Monoclinic SrCa3SiGe from first principles

This crystal was built from SrCa3Ge2 (Pmc21) by replacing 50% of the Ge by Si in an ordered pattern.

We optimised the atoms and lattice with plane-wave HSE06 in VASP, keeping the symmetry. For comparison we relaxed it with r2SCAN (VASP) and the machine-learned potential PET-OMat-S+D3(BJ).

Computing times, on virtual CPUs of a shared AMD EPYC server
Method | k-points | One run
HSE06 (VASP) | 3×2×2 | 6.3 min on 16 CPUs
r2SCAN (VASP) | 6×3×4 | 3 min on 8 CPUs
LAK (VASP) | 6×3×4 | 22 min on 2 CPUs
B3PW91 (VASP) | 3×2×2 | 3.7 min on 16 CPUs
PET-OMat-S+D3(BJ) | n/a | under 1 s on 1 CPU
One run is the wall time to compute the 12-atom cell from scratch, at fixed geometry with those k-points, plus any analysis of its bands, orbitals and charges, which differs between methods. Semilocal runs correct the energies, forces and stresses of HSE06 (VASP) for a coarse k-mesh, and a single run's time leaves them out.

The HSE06 k-mesh is coarse, which can put its gap about 0.1 eV off. A review of the runs doubts the band gap from N12 (VASP), as the k-points may have missed a band edge, or a crossing of bands.

Property | HSE06 | r2SCAN | PET-OMat-S+D3(BJ)
Band gap (eV) | 0.84 | 0.66 | n/a
Formation energy (eV/atom) | −0.556 | −0.626 | −0.575
Volume per atom (Å³) | 29.38 | 29.17 | 28.02
Bulk modulus (GPa) | n/a | n/a | 37

In HSE06 the gap is direct; the valence edge is mainly Ge p, Ca d and Si p; the conduction edge is mainly Ca d and Sr d. N12 typically makes a semiconductor's gap 0.9 eV too narrow. N12 in the program VASP disagrees on the band gap, giving 0.09 eV. The hybrid B3PW91 in the program VASP disagrees on the band gap, giving 1.27 eV.

At 0 K, PET-OMat-S+D3(BJ) finds no imaginary vibration in a supercell of 24 atoms.

data_SrCa3SiGe
_symmetry_space_group_name_H-M 'Pm'
_symmetry_Int_Tables_number 6
_cell_length_a 7.922
_cell_length_b 4.893
_cell_length_c 9.096
_cell_angle_alpha 90
_cell_angle_beta 90
_cell_angle_gamma 90
loop_
_atom_site_label
_atom_site_fract_x
_atom_site_fract_y
_atom_site_fract_z
Ca1 0.3704 0 0.6714
Ca2 0.8686 0 0.3282
Ca3 0.6696 0.5 0.8188
Ca4 0.1677 0.5 0.1809
Ca5 0.0415 0.5 0.5746
Ca6 0.5436 0.5 0.4256
Si1 0.7569 0 0.6423
Ge1 0.2569 0 0.3576
Ge2 0.2794 0.5 0.853
Si2 0.7796 0.5 0.1473
Sr1 0.9993 0 0.9292
Sr2 0.5006 0 0.0711